Computed properties of TaBSi2 (P3m1)

This crystal was derived from VBGe2 (P3m1; itself made from SiC by substitution) by replacing V by Ta, then replacing Ge by Si.

VASP relaxed the cell in r2SCAN, with PBE PAW potentials (B, Si, Ta_pv), a 520 eV cutoff, Gaussian smearing of 0.1 eV. A copy was also relaxed with PBEsol (VASP).

Computing times, on virtual CPUs of a shared Intel Xeon server
Method | k-points | One run
r2SCAN (VASP) | 12×12×7 | not given
PBEsol (VASP) | 12×12×7 | not given
rSCAN (VASP) | 12×12×7 | not given
HSE06 (PySCF) | 7×7×4 | 97 min on 1 CPU
One run is the wall time to compute the 4-atom cell from scratch, at fixed geometry with those k-points, plus any analysis of its bands, orbitals and charges, which differs between methods.

The crystal is trigonal (P3m1). Its primitive cell in POSCAR format:
TaBSi2
1.0
3.4758 0 0
-1.7379 -3.0102 0
0 0 -5.2493
B Ta Si
1 1 2
Direct
0.3333 0.6667 0.1396
0.6667 0.3333 0.4324
0.6667 0.3333 0.9624
0.3333 0.6667 0.7156

Ta has 3 B at 2.53 and 5 Si at 2.47 to 2.78 Å.

Property | Method and value
Formation energy (eV/atom) | r2SCAN gives 0.098, PBEsol gives 0.040
Volume per atom (Å³) | r2SCAN gives 13.73, PBEsol gives 13.58
Highest TO phonon at Γ (cm⁻¹) | r2SCAN gives 507, PBEsol gives 501

It has no band gap in r2SCAN. The machine-learned potential MACE-MPA-0 has no result, as its cell changes shape by over a third as it relaxes.

At 0 K, r2SCAN finds no imaginary vibration at the zone centre. In r2SCAN it is unstable against its elements.